Computed properties of Nb3TiC2Sn2 (P3m1)

The starting structure is a calculated one, made by putting other elements into a structure from the Materials Project or the Crystallography Open Database and relaxing it with the learned potential PET-OMat.

We optimised the atoms and lattice with plane-wave r2SCAN in our DFT code, keeping the symmetry. For comparison we relaxed it with PBEsol (our DFT code).

Computing times, on virtual CPUs of a shared AMD EPYC server
Method | k-points | One run
r2SCAN (our DFT code) | 13×13×3 | 70 s on 1 CPU
PBEsol (our DFT code) | 13×13×3 | 43 s on 1 CPU
SCAN (VASP) | 13×13×3 | not given
TM (VASP) | 13×13×3 | not given
HSE06 (our DFT code) | 11×11×3 | 61 s on 6 CPUs
One run is the wall time to compute the 8-atom cell from scratch, at fixed geometry with those k-points, plus any analysis of its bands, orbitals and charges, which differs between methods.

The formation energy's elemental references include diamond-cubic C. The resistivity is only the part that phonons cause in a perfect, ordered crystal, by the Boltzmann equation with harmonic phonons and no thermal expansion. In tests, half of 74 compounds measured 1.1 to 2 times r2SCAN's value, or 1.2 to 2.1 times PBEsol's, in part from their defects. A quarter measured more, carbides often several times as much, and a few about a third less than was computed. The mean over directions is the inverse of the mean conductivity, and is near a polycrystal's value.

data_Nb3TiC2Sn2
_symmetry_space_group_name_H-M 'P3m1'
_symmetry_Int_Tables_number 156
_cell_length_a 3.245
_cell_length_b 3.245
_cell_length_c 13.757
_cell_angle_alpha 90
_cell_angle_beta 90
_cell_angle_gamma 120
loop_
_atom_site_label
_atom_site_fract_x
_atom_site_fract_y
_atom_site_fract_z
C1 0.6667 0.3333 0.4179
C2 0.6667 0.3333 0.9228
Ti1 0 0 0.9988
Nb1 0 0 0.3346
Nb2 0.3333 0.6667 0.5015
Nb3 0.3333 0.6667 0.8386
Sn1 0 0 0.6699
Sn2 0.3333 0.6667 0.1656

Method | Formation energy (eV/atom) | Volume per atom (Å³) | Resistivity from phonons at 300 K (mean over directions), in μΩ cm | Bulk modulus (GPa)
r2SCAN | −0.597 | 15.68 | 21.3 | n/a
PBEsol | −0.612 | 15.28 | 21.7 | 156

It has no band gap in r2SCAN, and the states at the Fermi level are mainly Nb d and Ti d. It has none in HSE06 either.

At 0 K, r2SCAN finds no imaginary vibration in a supercell of 400 atoms.